Computed properties of BaMgF2I2 (Cm)

This crystal was modelled from BaMgF2Cl2 (Cm; itself made from BaMgF4 by substitution) by replacing Cl by I.

r2SCAN: meta-GGA DFT (VASP), gave the structure
PBE0@PBE: hybrid DFT (GPAW), at the r2SCAN geometry
PBE: plane-wave DFT (VASP), relaxed for itself

Computing times, on virtual CPUs of a shared server
Method | k-points | One run
r2SCAN (VASP) | 6×4×6 | not given
r2SCAN (GPAW) | 6×4×6 | 28 min on 8 CPUs
PBE (VASP) | 6×4×6 | not given
GLLB-SC (GPAW) | 6×4×6 | 4.9 min on 8 CPUs
PBE0@PBE (GPAW) | 4×2×4 | 9.5 min on 8 CPUs
One run is the wall time to compute the 12-atom cell from scratch, at fixed geometry with those k-points, plus any analysis of its bands, orbitals and charges, which differs between methods.

The cell's proportions changed by 24% as it relaxed. Spin-orbit coupling is left out of the properties listed below, though the crystal holds I. The formation energy's elemental references include the I2 molecule.

Property | r2SCAN | PBE0@PBE | PBE
Band gap (eV) | 3.05 | 4.39 | 2.71
Formation energy (eV/atom) | −2.838 | n/a | −2.565
Volume per atom (Å³) | 27.76 | n/a | 28.66
Harmonic-mean electron mass (m_e) | 0.905 | n/a | 0.527

In r2SCAN the gap is direct; the valence edge is mainly I p; the conduction edge is mainly Ba d. Local-orbital RPBE in the program SIESTA disagrees on the volume per atom, giving 30.92 Å³.

At 0 K, the machine-learned potential PET-MAD-S 1.6 finds no imaginary vibration in a supercell of 24 atoms.

Monoclinic, Cm (No. 8), with a = 22.306 Å, b = 4.112 Å, c = 7.651 Å, β = 108.3°
F 2a (0.4400, 0, 0.805), 2a (0.5711, 0, 0.220), 2a (0.8609, 0, 0.614), 2a (0.0197, 0, 0.990)
Mg 2a (0.9285, 0, 0.847), 2a (0.0774, 0, 0.265)
I 2a (0.1902, 0, 0.156), 2a (0.9848, 0, 0.473), 2a (0.1622, 0, 0.633), 2a (0.8374, 0, 0.027)
Ba 2a (0.5776, 0, 0.856), 2a (0.3501, 0, 0.414)